Relaxed structures: W2Cu5Pt7Ni2

In W2Cu5Pt7Ni2, every Ni atom was replaced by Pd or Au. Each began in the structure of W2Cu5Pt7Ni2, and the atoms and the lattice relaxed within its symmetry.

W2Cu5Pt7Ni2 (I-42m), relaxed in r2SCAN (VASP):
{"group": "I-42m", "cell": {"a": 5.373, "c": 15.171}, "sites": [["Cu", "2a", 0, 0, 0], ["Cu", "8i", 0.2475, 0.2475, 0.8818], ["Ni", "4c", 0, 0.5, 0], ["Pt", "2b", 0, 0, 0.5], ["Pt", "4e", 0, 0, 0.248], ["Pt", "8i", 0.2494, 0.2494, 0.1223], ["W", "4d", 0, 0.5, 0.25]]}

W2Cu5Pt7Pd2 (I-42m), relaxed in PBEsol (Quantum ESPRESSO):
{"group": "I-42m", "cell": {"a": 5.403, "c": 15.279}, "sites": [["Cu", "2a", 0, 0, 0], ["Cu", "8i", 0.2482, 0.2482, 0.8774], ["Pd", "4c", 0, 0.5, 0], ["Pt", "2b", 0, 0, 0.5], ["Pt", "4e", 0, 0, 0.2477], ["Pt", "8i", 0.2485, 0.2485, 0.6267], ["W", "4d", 0, 0.5, 0.25]]}

W2Cu5Pt7Au2 (I-42m), relaxed in PBEsol (Quantum ESPRESSO):
{"group": "I-42m", "cell": {"a": 5.42, "c": 15.525}, "sites": [["Au", "4c", 0, 0.5, 0], ["Cu", "2a", 0, 0, 0], ["Cu", "8i", 0.2485, 0.2485, 0.8758], ["Pt", "2b", 0, 0, 0.5], ["Pt", "4e", 0, 0, 0.2477], ["Pt", "8i", 0.248, 0.248, 0.6295], ["W", "4d", 0, 0.5, 0.25]]}

W2Cu5Pt7Au2 (I-42m), held on the lattice of W2Cu5Pt7Ni2, relaxed in r2SCAN (VASP):
{"group": "I-42m", "cell": {"a": 5.373, "c": 15.171}, "sites": [["Au", "4c", 0, 0.5, 0], ["Cu", "2a", 0, 0, 0], ["Cu", "8i", 0.2481, 0.2481, 0.8764], ["Pt", "2b", 0, 0, 0.5], ["Pt", "4e", 0, 0, 0.2484], ["Pt", "8i", 0.2497, 0.2497, 0.6283], ["W", "4d", 0, 0.5, 0.25]]}

W2Cu5Pt7Au2 (I-42m), held on the lattice of W2Cu5Pt7Ni2, relaxed in PBEsol (Quantum ESPRESSO):
{"group": "I-42m", "cell": {"a": 5.346, "c": 15.036}, "sites": [["Au", "4c", 0, 0.5, 0], ["Cu", "2a", 0, 0, 0], ["Cu", "8i", 0.2483, 0.2483, 0.8762], ["Pt", "2b", 0, 0, 0.5], ["Pt", "4e", 0, 0, 0.2489], ["Pt", "8i", 0.2496, 0.2496, 0.1281], ["W", "4d", 0, 0.5, 0.25]]}
